Relaxed structures: ScHfRhZn

In ScHfRhZn, every Rh atom was replaced by Cu, Pt or Au. Each began in the structure of ScHfRhZn, and the atoms and the lattice relaxed within its symmetry.

ScHfRhZn (P4mm), relaxed in PBEsol (our DFT code):
{"group": "P4mm", "cell": {"a": 3.236, "c": 6.547}, "sites": [["Hf", "1a", 0, 0, 0.4883], ["Rh", "1b", 0.5, 0.5, 0.2534], ["Sc", "1a", 0, 0, 0.0011], ["Zn", "1b", 0.5, 0.5, 0.7443]]}

ScHfRhZn (P4mm), relaxed in AM05 (VASP):
{"group": "P4mm", "cell": {"a": 3.235, "c": 6.546}, "sites": [["Hf", "1a", 0, 0, 0.4875], ["Rh", "1b", 0.5, 0.5, 0.256], ["Sc", "1a", 0, 0, 0.0008], ["Zn", "1b", 0.5, 0.5, 0.7427]]}

ScHfRhZn (P4mm), relaxed in optB88-vdW (CP2K):
{"group": "P4mm", "cell": {"a": 3.274, "c": 6.609}, "sites": [["Hf", "1a", 0, 0, 0.4868], ["Rh", "1b", 0.5, 0.5, 0.2524], ["Sc", "1a", 0, 0, 0.0018], ["Zn", "1b", 0.5, 0.5, 0.746]]}

ScHfCuZn (P4mm), relaxed in AM05 (VASP):
{"group": "P4mm", "cell": {"a": 3.207, "c": 6.645}, "sites": [["Cu", "1b", 0.5, 0.5, 0.2518], ["Hf", "1a", 0, 0, 0.4893], ["Sc", "1a", 0, 0, 0.0031], ["Zn", "1b", 0.5, 0.5, 0.7427]]}

ScHfCuZn (P4mm), relaxed in r2SCAN (our DFT code):
{"group": "P4mm", "cell": {"a": 3.228, "c": 6.707}, "sites": [["Cu", "1b", 0.5, 0.5, 0.2514], ["Hf", "1a", 0, 0, 0.4886], ["Sc", "1a", 0, 0, 0.0043], ["Zn", "1b", 0.5, 0.5, 0.7428]]}

ScHfCuZn (P4mm), relaxed in optB88-vdW (CP2K):
{"group": "P4mm", "cell": {"a": 3.236, "c": 6.756}, "sites": [["Cu", "1b", 0.5, 0.5, 0.2464], ["Hf", "1a", 0, 0, 0.489], ["Sc", "1a", 0, 0, 0.0048], ["Zn", "1b", 0.5, 0.5, 0.7468]]}

ScHfPtZn (P4mm), relaxed in AM05 (VASP):
{"group": "P4mm", "cell": {"a": 3.293, "c": 6.461}, "sites": [["Hf", "1a", 0, 0, 0.4932], ["Pt", "1b", 0.5, 0.5, 0.2543], ["Sc", "1a", 0, 0, 0.9965], ["Zn", "1b", 0.5, 0.5, 0.743]]}

ScHfPtZn (P4mm), relaxed in r2SCAN (our DFT code):
{"group": "P4mm", "cell": {"a": 3.317, "c": 6.53}, "sites": [["Hf", "1a", 0, 0, 0.4938], ["Pt", "1b", 0.5, 0.5, 0.2538], ["Sc", "1a", 0, 0, 0.9969], ["Zn", "1b", 0.5, 0.5, 0.7425]]}

ScHfPtZn (P4mm), relaxed in optB88-vdW (CP2K):
{"group": "P4mm", "cell": {"a": 3.337, "c": 6.531}, "sites": [["Hf", "1a", 0, 0, 0.4926], ["Pt", "1b", 0.5, 0.5, 0.2516], ["Sc", "1a", 0, 0, 0.9967], ["Zn", "1b", 0.5, 0.5, 0.7461]]}

ScHfAuZn (P4mm), relaxed in AM05 (VASP):
{"group": "P4mm", "cell": {"a": 3.345, "c": 6.503}, "sites": [["Au", "1b", 0.5, 0.5, 0.2509], ["Hf", "1a", 0, 0, 0.502], ["Sc", "1a", 0, 0, 0.9911], ["Zn", "1b", 0.5, 0.5, 0.7429]]}

ScHfAuZn (P4mm), relaxed in r2SCAN (our DFT code):
{"group": "P4mm", "cell": {"a": 3.363, "c": 6.598}, "sites": [["Au", "1b", 0.5, 0.5, 0.2482], ["Hf", "1a", 0, 0, 0.5033], ["Sc", "1a", 0, 0, 0.9923], ["Zn", "1b", 0.5, 0.5, 0.7432]]}

ScHfAuZn (P4mm), relaxed in optB88-vdW (CP2K):
{"group": "P4mm", "cell": {"a": 3.383, "c": 6.585}, "sites": [["Au", "1b", 0.5, 0.5, 0.2461], ["Hf", "1a", 0, 0, 0.5023], ["Sc", "1a", 0, 0, 0.9922], ["Zn", "1b", 0.5, 0.5, 0.7464]]}
